Relaxed structures: MgCdTe2

One point defect at a time was put into MgCdTe2: Cd-on-Mg antisite; Te interstitial. The perfect cell has 32 atoms. Its lattice was held, and the atoms relaxed.

A neutral Cd-on-Mg antisite in MgCdTe2 (P-4m2), 32-atom cell, relaxed in r2SCAN (VASP):
{"group": "I-42m", "cell": {"a": 13.041, "c": 12.97}, "sites": [["Cd", "2b", 0, 0, 0.5], ["Cd", "16j", 0.0003, 0.2504, 0.7507], ["Mg", "2a", 0, 0, 0], ["Mg", "4c", 0, 0.5, 0], ["Mg", "8i", 0.2497, 0.2497, 0.0005], ["Te", "8i", 0.125, 0.125, 0.8783], ["Te", "8i", 0.1267, 0.1267, 0.376], ["Te", "16j", 0.1247, 0.3749, 0.6217]]}

A neutral Cd-on-Mg antisite in MgCdTe2 (P-4m2), 32-atom cell, relaxed in PBEsol (VASP):
{"group": "I-42m", "cell": {"a": 12.957, "c": 12.881}, "sites": [["Cd", "2b", 0, 0, 0.5], ["Cd", "16j", 0.0002, 0.2502, 0.7505], ["Mg", "2a", 0, 0, 0], ["Mg", "4c", 0, 0.5, 0], ["Mg", "8i", 0.25, 0.25, 0.0005], ["Te", "8i", 0.1251, 0.1251, 0.8772], ["Te", "8i", 0.1259, 0.1259, 0.3756], ["Te", "16j", 0.1248, 0.3749, 0.623]]}

A neutral Te interstitial in MgCdTe2 (P-4m2), 32-atom cell, relaxed in r2SCAN (VASP):
{"group": "Fmm2", "cell": {"a": 18.442, "b": 18.442, "c": 12.97}, "sites": [["Cd", "8c", 0, 0.1183, 0.63], ["Cd", "8c", 0, 0.1476, 0.1592], ["Cd", "16e", 0.2478, 0.1254, 0.1189], ["Mg", "8d", 0.1212, 0, 0.8722], ["Mg", "8d", 0.1274, 0, 0.3783], ["Mg", "16e", 0.125, 0.2455, 0.8768], ["Te", "4a", 0, 0, 0.493], ["Te", "8b", 0.25, 0.25, 0.4946], ["Te", "8c", 0, 0.0757, 0.9705], ["Te", "8c", 0, 0.2404, 0.4983], ["Te", "8d", 0.2451, 0, 0.9944], ["Te", "16e", 0.1291, 0.1243, 0.7461], ["Te", "16e", 0.1304, 0.1273, 0.2612]]}

A neutral Te interstitial in MgCdTe2 (P-4m2), 32-atom cell, relaxed in PBEsol (VASP):
{"group": "Fmm2", "cell": {"a": 18.324, "b": 18.324, "c": 12.881}, "sites": [["Cd", "8c", 0, 0.1178, 0.6301], ["Cd", "8c", 0, 0.1449, 0.1598], ["Cd", "16e", 0.2475, 0.1261, 0.1186], ["Mg", "8d", 0.1215, 0, 0.872], ["Mg", "8d", 0.1282, 0, 0.3785], ["Mg", "16e", 0.1239, 0.2443, 0.8771], ["Te", "4a", 0, 0, 0.4932], ["Te", "8b", 0.25, 0.25, 0.4942], ["Te", "8c", 0, 0.0771, 0.9679], ["Te", "8c", 0, 0.2414, 0.5014], ["Te", "8d", 0.2447, 0, 0.9963], ["Te", "16e", 0.1292, 0.1238, 0.7448], ["Te", "16e", 0.1308, 0.1278, 0.2612]]}
